Relaxed structures: BaSrScTiO6

In BaSrScTiO6, every Ti atom was replaced by Fe, Ru or Hf. Each began in the structure of BaSrScTiO6, and the atoms and the lattice relaxed within its symmetry.

BaSrScTiO6 (F-43m), relaxed in r2SCAN+rVV10:
{"group": "F-43m", "cell": {"a": 8.067}, "sites": [["Ba", "4c", 0.25, 0.25, 0.25], ["O", "24f", 0, 0, 0.2579], ["Sc", "4a", 0, 0, 0], ["Sr", "4d", 0.25, 0.25, 0.75], ["Ti", "4b", 0, 0, 0.5]]}

BaSrScFeO6 (F-43m), spin-polarized, not the ground state, relaxed in r2SCAN:
{"group": "F-43m", "cell": {"a": 7.902}, "sites": [["Ba", "4c", 0.25, 0.25, 0.25], ["Fe", "4b", 0, 0, 0.5], ["O", "24f", 0, 0, 0.2644], ["Sc", "4a", 0, 0, 0], ["Sr", "4d", 0.25, 0.25, 0.75]]}

BaSrScFeO6 (F-43m), spin-polarized, not the ground state, relaxed in r2SCAN+rVV10:
{"group": "F-43m", "cell": {"a": 7.877}, "sites": [["Ba", "4c", 0.25, 0.25, 0.25], ["Fe", "4b", 0, 0, 0.5], ["O", "24f", 0, 0, 0.2643], ["Sc", "4a", 0, 0, 0], ["Sr", "4d", 0.25, 0.25, 0.75]]}

BaSrScFeO6 (F-43m), spin-polarized, not the ground state, relaxed in HSE06:
{"group": "F-43m", "cell": {"a": 7.884}, "sites": [["Ba", "4c", 0.25, 0.25, 0.25], ["Fe", "4b", 0, 0, 0.5], ["O", "24f", 0, 0, 0.2648], ["Sc", "4a", 0, 0, 0], ["Sr", "4d", 0.25, 0.25, 0.75]]}

BaSrScRuO6 (F-43m), spin-polarized, not the ground state, relaxed in PBEsol:
{"group": "F-43m", "cell": {"a": 8.013}, "sites": [["Ba", "4c", 0.25, 0.25, 0.25], ["O", "24f", 0, 0, 0.2578], ["Ru", "4b", 0, 0, 0.5], ["Sc", "4a", 0, 0, 0], ["Sr", "4d", 0.25, 0.25, 0.75]]}

BaSrScRuO6 (F-43m), spin-polarized, not the ground state, relaxed in r2SCAN+rVV10:
{"group": "F-43m", "cell": {"a": 8.043}, "sites": [["Ba", "4c", 0.25, 0.25, 0.25], ["O", "24f", 0, 0, 0.258], ["Ru", "4b", 0, 0, 0.5], ["Sc", "4a", 0, 0, 0], ["Sr", "4d", 0.25, 0.25, 0.75]]}

BaSrScRuO6 (F-43m), spin-polarized, not the ground state, relaxed in HSE06:
{"group": "F-43m", "cell": {"a": 8.04}, "sites": [["Ba", "4c", 0.25, 0.25, 0.25], ["O", "24f", 0, 0, 0.259], ["Ru", "4b", 0, 0, 0.5], ["Sc", "4a", 0, 0, 0], ["Sr", "4d", 0.25, 0.25, 0.75]]}

BaSrScHfO6 (F-43m), unstable to distortion according to a learned potential, relaxed in PBEsol:
{"group": "F-43m", "cell": {"a": 8.253}, "sites": [["Ba", "4c", 0.25, 0.25, 0.25], ["Hf", "4b", 0, 0, 0.5], ["O", "24f", 0, 0, 0.2506], ["Sc", "4a", 0, 0, 0], ["Sr", "4d", 0.25, 0.25, 0.75]]}

BaSrScHfO6 (F-43m), unstable to distortion according to a learned potential, relaxed in r2SCAN+rVV10:
{"group": "F-43m", "cell": {"a": 8.272}, "sites": [["Ba", "4c", 0.25, 0.25, 0.25], ["Hf", "4b", 0, 0, 0.5], ["O", "24f", 0, 0, 0.2509], ["Sc", "4a", 0, 0, 0], ["Sr", "4d", 0.25, 0.25, 0.75]]}

BaSrScHfO6 (F-43m), unstable to distortion according to a learned potential, relaxed in HSE06:
{"group": "F-43m", "cell": {"a": 8.293}, "sites": [["Ba", "4c", 0.25, 0.25, 0.25], ["Hf", "4b", 0, 0, 0.5], ["O", "24f", 0, 0, 0.2509], ["Sc", "4a", 0, 0, 0], ["Sr", "4d", 0.25, 0.25, 0.75]]}

BaSrScFeO6 (F-43m), held on the lattice of BaSrScTiO6, spin-polarized, relaxed in r2SCAN:
{"group": "F-43m", "cell": {"a": 8.091}, "sites": [["Ba", "4c", 0.25, 0.25, 0.25], ["Fe", "4b", 0, 0, 0.5], ["O", "24f", 0, 0, 0.2651], ["Sc", "4a", 0, 0, 0], ["Sr", "4d", 0.25, 0.25, 0.75]]}

BaSrScFeO6 (F-43m), held on the lattice of BaSrScTiO6, spin-polarized, relaxed in PBEsol:
{"group": "F-43m", "cell": {"a": 8.044}, "sites": [["Ba", "4c", 0.25, 0.25, 0.25], ["Fe", "4b", 0, 0, 0.5], ["O", "24f", 0, 0, 0.2647], ["Sc", "4a", 0, 0, 0], ["Sr", "4d", 0.25, 0.25, 0.75]]}

BaSrScFeO6 (F-43m), held on the lattice of BaSrScTiO6, spin-polarized, relaxed in r2SCAN+rVV10:
{"group": "F-43m", "cell": {"a": 8.067}, "sites": [["Ba", "4c", 0.25, 0.25, 0.25], ["Fe", "4b", 0, 0, 0.5], ["O", "24f", 0, 0, 0.265], ["Sc", "4a", 0, 0, 0], ["Sr", "4d", 0.25, 0.25, 0.75]]}

BaSrScFeO6 (F-43m), held on the lattice of BaSrScTiO6, spin-polarized, relaxed in HSE06:
{"group": "F-43m", "cell": {"a": 8.073}, "sites": [["Ba", "4c", 0.25, 0.25, 0.25], ["Fe", "4b", 0, 0, 0.5], ["O", "24f", 0, 0, 0.2653], ["Sc", "4a", 0, 0, 0], ["Sr", "4d", 0.25, 0.25, 0.75]]}
